Relaxed structures: Ba2ZrTiO6

Biaxial strain was applied to Ba2ZrTiO6 in the (100) plane. Positive strain is tensile. Indices refer to the conventional cell of the ordered crystal (P4/mmm). On the cubic axes of the simpler crystal in which Ti and Zr aren't told apart, (100) is of the type {110}. The atoms and the rest of the lattice relaxed, so that the only stress is the imposed one.

Ba2ZrTiO6 (P4/mmm), -0.8% biaxial strain in the (100) plane, relaxed in PBEsol (Quantum ESPRESSO):
{"group": "Pmmm", "cell": {"a": 4.073, "b": 5.71, "c": 5.786}, "sites": [["Ba", "1d", 0.5, 0, 0.5], ["Ba", "1f", 0.5, 0.5, 0], ["O", "1b", 0.5, 0, 0], ["O", "1h", 0.5, 0.5, 0.5], ["O", "4u", 0, 0.2578, 0.2581], ["Ti", "1g", 0, 0.5, 0.5], ["Zr", "1a", 0, 0, 0]]}

Ba2ZrTiO6 (P4/mmm), -1.6% biaxial strain in the (100) plane, relaxed in PBEsol (Quantum ESPRESSO):
{"group": "Pmmm", "cell": {"a": 4.04, "b": 5.664, "c": 5.817}, "sites": [["Ba", "1d", 0.5, 0, 0.5], ["Ba", "1f", 0.5, 0.5, 0], ["O", "1b", 0.5, 0, 0], ["O", "1h", 0.5, 0.5, 0.5], ["O", "4u", 0, 0.2576, 0.2582], ["Ti", "1g", 0, 0.5, 0.5], ["Zr", "1a", 0, 0, 0]]}

Ba2ZrTiO6 (P4/mmm), -2.4% biaxial strain in the (100) plane, relaxed in PBEsol (Quantum ESPRESSO):
{"group": "Pmmm", "cell": {"a": 4.008, "b": 5.618, "c": 5.848}, "sites": [["Ba", "1d", 0.5, 0, 0.5], ["Ba", "1f", 0.5, 0.5, 0], ["O", "1b", 0.5, 0, 0], ["O", "1h", 0.5, 0.5, 0.5], ["O", "4u", 0, 0.2574, 0.2584], ["Ti", "1g", 0, 0.5, 0.5], ["Zr", "1a", 0, 0, 0]]}

Ba2ZrTiO6 (P4/mmm), -2.4% biaxial strain in the (100) plane, other dimensions held, relaxed in PBEsol (Quantum ESPRESSO):
{"group": "Pmmm", "cell": {"a": 4.008, "b": 5.618, "c": 5.756}, "sites": [["Ba", "1d", 0.5, 0, 0.5], ["Ba", "1f", 0.5, 0.5, 0], ["O", "1b", 0.5, 0, 0], ["O", "1h", 0.5, 0.5, 0.5], ["O", "4u", 0, 0.2577, 0.2583], ["Ti", "1g", 0, 0.5, 0.5], ["Zr", "1a", 0, 0, 0]]}
